Relaxed structures: IrCo

The amount of Fe in IrCo was varied, by putting it in place of one Co atom (site 4 of 4) in cells of 32 and 8 atoms. In each cell the atoms and the lattice relaxed.

Fe substituting for Co (site 4 of 4) in IrCo (R3m), 6.25% Fe, spin-polarized, not the ground state, relaxed in PBEsol:
{"group": "R3m", "cell": {"a": 5.269, "c": 49.939}, "sites": [["Co", "3a", 0, 0, 0.4995], ["Co", "3a", 0, 0, 0.6277], ["Co", "3a", 0, 0, 0.9985], ["Co", "9b", 0, 0.5, 0.4994], ["Co", "9b", 0.1667, 0.3334, 0.961], ["Co", "9b", 0.1668, 0.3336, 0.0826], ["Co", "9b", 0.1668, 0.3337, 0.332], ["Fe", "3a", 0, 0, 0.7492], ["Ir", "3a", 0, 0, 0.1242], ["Ir", "3a", 0, 0, 0.2525], ["Ir", "3a", 0, 0, 0.3746], ["Ir", "3a", 0, 0, 0.8737], ["Ir", "9b", 0, 0.5, 0.2525], ["Ir", "9b", 0, 0.5, 0.8738], ["Ir", "9b", 0.0005, 0.5003, 0.1244], ["Ir", "9b", 0.167, 0.3339, 0.7077]]}

Fe substituting for Co (site 4 of 4) in IrCo (R3m), 25% Fe, spin-polarized, not the ground state, relaxed in PBEsol:
8
Lattice="-2.6383 0 0 1.3192 -2.2848 0 1.3192 0.7616 16.6344" pbc="T T T"
Co 0 0 0.075
Co -1.319 -0.762 1.948
Ir 0 -1.523 4.033
Ir 0 0 6.298
Co 1.319 -0.762 8.339
Ir 0 -1.523 10.432
Fe 0 0 12.514
Ir 1.319 -0.762 14.581
